Computed properties of K4CdSb2 (R-3m)

K4CdSb2 was derived from K4CdAs2 (R-3m) by replacing As by Sb.

How was it computed?
r2SCAN: meta-GGA DFT (VASP), gave the structure
PBE0@PBE: hybrid DFT (GPAW), at the r2SCAN geometry
PBEsol: plane-wave DFT (Quantum ESPRESSO), relaxed for itself
PET-MAD-S 1.6: machine-learned potential, relaxed for itself

Computing times, on virtual CPUs of a shared Intel Xeon server
Method | k-points | One run
r2SCAN (VASP) | 5×5×5 | not given
r2SCAN (GPAW) | 5×5×5 | 24 min on 8 CPUs
PBEsol (Quantum ESPRESSO) | 5×5×5 | not given
LAK (VASP) | 5×5×5 | not given
PBE0@PBE (GPAW) | 3×3×3 | 4.4 min on 4 CPUs
PET-MAD-S 1.6 | n/a | under 1 s on 1 CPU
One run is the wall time to compute the 7-atom cell from scratch, at fixed geometry with those k-points, plus any analysis of its bands, orbitals and charges, which differs between methods.

Where are the atoms?
The crystal is trigonal (R-3m). Its primitive cell in POSCAR format:
K4CdSb2
1.0
-3.0283 5.2451 0
3.0283 5.2451 0
-3.0283 -1.7484 -9.9167
K Sb Cd
4 2 1
Direct
0.208 0.584 0.3759
0.792 0.416 0.6241
0.3886 0.2228 0.8342
0.6114 0.7772 0.1658
0.9106 0.1788 0.2682
0.0894 0.8212 0.7318
0 0 0

What is known of its stability?
At 0 K, PBEsol finds no imaginary vibration at the zone centre.

What does the calculation predict?
Property | Method and value
Band gap (eV) | r2SCAN gives 1.15, PBE0@PBE gives 1.96, PBEsol gives 0.84
Formation energy (eV/atom) | r2SCAN gives −0.557, PBEsol gives −0.402, PET-MAD-S 1.6 gives −0.574
Volume per atom (Å³) | r2SCAN gives 45.00, PBEsol gives 42.99, PET-MAD-S 1.6 gives 44.91
Bulk modulus (GPa) | PBEsol gives 14, PET-MAD-S 1.6 gives 13
Harmonic-mean electron mass (m_e) | r2SCAN gives 0.247, PBEsol gives 0.223
Shear modulus (GPa) | PBEsol gives 6, PET-MAD-S 1.6 gives 5

In r2SCAN the gap is indirect; the valence edge is mainly Sb p.